Crystal record: ZrTa2N3 (C2/m)

This crystal was built from ZrNb2N3 (C2/m; itself made from NbN by substitution) by replacing Nb by Ta.

Structure relaxed by PBE in the program VASP. Relaxed separately: the machine-learned potential MACE-MPA-0.

Computing times, on virtual CPUs of a shared server
Method | k-points | One run
PBE (VASP) | 9×5×9 | 2.3 min on 4 CPUs
MACE-MPA-0 | n/a | under 1 s on 1 CPU
One run is the wall time to compute the 12-atom cell from scratch, at fixed geometry with those k-points, plus any analysis of its bands, orbitals and charges, which differs between methods.

A machine-learned potential finds that this structure, once disturbed, distorts and gains at least 19 meV per atom. The density of states is a broadened average over interpolated bands, and can be 20% or more from the value at the Fermi level itself.

The crystal is monoclinic (C2/m). Its primitive cell in fractional coordinates:
a, b, c = 3.168, 6.316, 7.072 Å; α, β, γ = 102.83°, 102.95°, 90°
N 0.3322 0.4248 0.6645
N 0.0034 0.2512 0.0068
N 0.6652 0.0907 0.3305
N 0.3348 0.9093 0.6695
N 0.9966 0.7488 0.9932
N 0.6678 0.5752 0.3355
Zr 0.8354 0.1682 0.6707
Zr 0.1646 0.8318 0.3293
Ta 0.5 0.5 0
Ta 0.1646 0.3319 0.3292
Ta 0.5 0 0
Ta 0.8354 0.6681 0.6708

At 0 K, MACE-MPA-0 finds it unstable, with imaginary vibration at the zone centre (down to 76i cm⁻¹).

Property | PBE | MACE-MPA-0
Formation energy (eV/atom) | −1.169 | −1.209
Volume per atom (Å³) | 11.19 | 11.43
Bulk modulus (GPa) | n/a | 304
Density of states within 0.4 eV of E_F (states/eV per atom) | 0.39 | n/a

It has no band gap in PBE, and the states at the Fermi level are mainly Ta d and Zr d.